Tetragonal Ti2CuGa from first principles

Ti2CuGa was modelled from Ti2CuAl (P4/mmm; itself made from TiAl by substitution) by replacing Al by Ga.

Our DFT code relaxed the cell in PBEsol, with our DFT code's soft PAW datasets, plane waves to 420 eV, Gaussian smearing of 0.1 eV. A copy was also relaxed with the machine-learned potential PET-OMAD-S.

Computing times, on virtual CPUs of a shared Intel Xeon (Granite Rapids) server
Method | k-points | One run
PBEsol (our DFT code) | 13×13×5 | 20 s on 1 CPU
PET-OMAD-S | n/a | under 1 s on 1 CPU
One run is the wall time to compute the 4-atom cell from scratch, at fixed geometry with those k-points, plus any analysis of its bands, orbitals and charges, which differs between methods.

The plasma energy is the unscreened one, from the bands' slopes on the Fermi surface, which was sampled on a fine grid of its own, and not on the k-mesh. It is not the plasmon's energy, which is shifted by transitions between bands. Among metals that have been measured, Drude fits to optical data mostly come within 10% of such values for simple and noble metals. They are up to about 40% lower for transition metals and their compounds, and lower still for strongly correlated ones. The mean over directions is a root mean square. The resistivity is only the part that phonons cause in a perfect, ordered crystal, by the Boltzmann equation with harmonic phonons and no thermal expansion. In tests, half of 39 compounds measured 1.2 to 2 times PBEsol's, in part from their defects. A third measured more, carbides often several times as much, and a few somewhat less. The mean over directions is the inverse of the mean conductivity, and is near a polycrystal's value.

Property | PBEsol | PET-OMAD-S
Formation energy (eV/atom) | −0.319 | −0.293
Volume per atom (Å³) | 14.42 | 14.44
Resistivity from phonons at 300 K (mean over directions), in μΩ cm | 26.0 | n/a
Drude plasma energy (mean over directions), in eV | 4.14 | n/a

It has no band gap in PBEsol, and the states at the Fermi level are mainly Ti d. Local-orbital vdW-DF in the program SIESTA disagrees on the volume per atom, giving 15.68 Å³.

At 0 K, PBEsol finds no imaginary vibration in a supercell of 72 atoms.

The crystal is tetragonal (P4/mmm). Its primitive cell in JSON:
{"lattice_angstrom": [[2.796, 0.0, 0.0], [0.0, 2.796, 0.0], [0.0, 0.0, 7.3802]], "species": ["Ga", "Ti", "Ti", "Cu"], "fractional": [[0.0, 0.0, 0.5], [0.5, 0.5, 0.2407], [0.5, 0.5, 0.7593], [0.0, 0.0, 0.0]]}